Relaxed structures: Ag2HgSiO4

A uniaxial stress strained Ag2HgSiO4 along [010]. Positive strain is tensile. Indices refer to the conventional cell of the ordered crystal (Pc). The atoms and the rest of the lattice relaxed, so that the only stress is the imposed one.

Ag2HgSiO4 (Pc), -0.8% uniaxial strain along [010], relaxed in PBEsol (VASP):
{"group": "Pc", "cell": {"a": 5.417, "b": 6.131, "c": 8.586, "beta": 128.24}, "sites": [["Ag", "2a", 0.2044, 0.3276, 0.2455], ["Ag", "2a", 0.5456, 0.2126, 0.0453], ["Hg", "2a", 0.9774, 0.2067, 0.4662], ["O", "2a", 0.0601, 0.3125, 0.7472], ["O", "2a", 0.4729, 0.1534, 0.5476], ["O", "2a", 0.6232, 0.4758, 0.2567], ["O", "2a", 0.8718, 0.1507, 0.9504], ["Si", "2a", 0.7586, 0.2864, 0.7491]]}

Ag2HgSiO4 (Pc), +0.8% uniaxial strain along [010], relaxed in PBEsol (VASP):
{"group": "Pc", "cell": {"a": 5.374, "b": 6.23, "c": 8.508, "beta": 128.06}, "sites": [["Ag", "2a", 0.2049, 0.3319, 0.2475], ["Ag", "2a", 0.5419, 0.2079, 0.0504], ["Hg", "2a", 0.9724, 0.1995, 0.465], ["O", "2a", 0.0641, 0.3132, 0.7466], ["O", "2a", 0.4767, 0.1517, 0.5465], ["O", "2a", 0.6221, 0.4781, 0.2527], ["O", "2a", 0.8729, 0.1544, 0.9513], ["Si", "2a", 0.7591, 0.2872, 0.7481]]}

Ag2HgSiO4 (Pc), +1.6% uniaxial strain along [010], relaxed in PBEsol (VASP):
{"group": "Pc", "cell": {"a": 5.355, "b": 6.28, "c": 8.463, "beta": 127.97}, "sites": [["Ag", "2a", 0.2063, 0.3349, 0.2501], ["Ag", "2a", 0.5405, 0.2066, 0.0543], ["Hg", "2a", 0.9727, 0.1947, 0.4661], ["O", "2a", 0.0658, 0.3134, 0.746], ["O", "2a", 0.4801, 0.1485, 0.5456], ["O", "2a", 0.6173, 0.4801, 0.2473], ["O", "2a", 0.8729, 0.1575, 0.9518], ["Si", "2a", 0.7584, 0.2873, 0.7468]]}

Ag2HgSiO4 (Pc), +1.6% uniaxial strain along [010], other dimensions held, relaxed in PBEsol (VASP):
{"group": "Pc", "cell": {"a": 5.395, "b": 6.28, "c": 8.547, "beta": 128.14}, "sites": [["Ag", "2a", 0.2056, 0.3347, 0.2485], ["Ag", "2a", 0.5414, 0.2045, 0.0519], ["Hg", "2a", 0.971, 0.195, 0.4657], ["O", "2a", 0.0633, 0.3124, 0.7455], ["O", "2a", 0.4763, 0.1535, 0.5469], ["O", "2a", 0.6244, 0.4765, 0.2511], ["O", "2a", 0.8729, 0.158, 0.9508], ["Si", "2a", 0.759, 0.2892, 0.7475]]}
